Relaxed structures: LaAgZnIn

In LaAgZnIn, every Zn atom was replaced by Al or Ga. Each began in the structure of LaAgZnIn, and the atoms and the lattice relaxed within its symmetry.

LaAgZnIn (F-43m), relaxed in PBEsol (our DFT code):
{"group": "F-43m", "cell": {"a": 7.041}, "sites": [["Ag", "4c", 0.25, 0.25, 0.25], ["In", "4b", 0, 0, 0.5], ["La", "4a", 0, 0, 0], ["Zn", "4d", 0.25, 0.25, 0.75]]}

LaAgZnIn (F-43m), relaxed in vdW-DF3-opt2 (Quantum ESPRESSO):
{"group": "F-43m", "cell": {"a": 7.105}, "sites": [["Ag", "4c", 0.25, 0.25, 0.25], ["In", "4b", 0, 0, 0.5], ["La", "4a", 0, 0, 0], ["Zn", "4d", 0.25, 0.25, 0.75]]}

LaAgAlIn (F-43m), relaxed in PBEsol (our DFT code):
{"group": "F-43m", "cell": {"a": 7.112}, "sites": [["Ag", "4c", 0.25, 0.25, 0.25], ["Al", "4d", 0.25, 0.25, 0.75], ["In", "4b", 0, 0, 0.5], ["La", "4a", 0, 0, 0]]}

LaAgAlIn (F-43m), relaxed in vdW-DF3-opt2 (Quantum ESPRESSO):
{"group": "F-43m", "cell": {"a": 7.187}, "sites": [["Ag", "4c", 0.25, 0.25, 0.25], ["Al", "4d", 0.25, 0.25, 0.75], ["In", "4b", 0, 0, 0.5], ["La", "4a", 0, 0, 0]]}

LaAgGaIn (F-43m), relaxed in vdW-DF3-opt2 (Quantum ESPRESSO):
{"group": "F-43m", "cell": {"a": 7.171}, "sites": [["Ag", "4c", 0.25, 0.25, 0.25], ["Ga", "4d", 0.25, 0.25, 0.75], ["In", "4b", 0, 0, 0.5], ["La", "4a", 0, 0, 0]]}

LaAgAlIn (F-43m), held on the lattice of LaAgZnIn, relaxed in r2SCAN (our DFT code):
{"group": "F-43m", "cell": {"a": 7.127}, "sites": [["Ag", "4c", 0.25, 0.25, 0.25], ["Al", "4d", 0.25, 0.25, 0.75], ["In", "4b", 0, 0, 0.5], ["La", "4a", 0, 0, 0]]}

LaAgAlIn (F-43m), held on the lattice of LaAgZnIn, relaxed in PBEsol (our DFT code):
{"group": "F-43m", "cell": {"a": 7.041}, "sites": [["Ag", "4c", 0.25, 0.25, 0.25], ["Al", "4d", 0.25, 0.25, 0.75], ["In", "4b", 0, 0, 0.5], ["La", "4a", 0, 0, 0]]}

LaAgAlIn (F-43m), held on the lattice of LaAgZnIn, relaxed in vdW-DF3-opt2 (Quantum ESPRESSO):
{"group": "F-43m", "cell": {"a": 7.105}, "sites": [["Ag", "4c", 0.25, 0.25, 0.25], ["Al", "4d", 0.25, 0.25, 0.75], ["In", "4b", 0, 0, 0.5], ["La", "4a", 0, 0, 0]]}
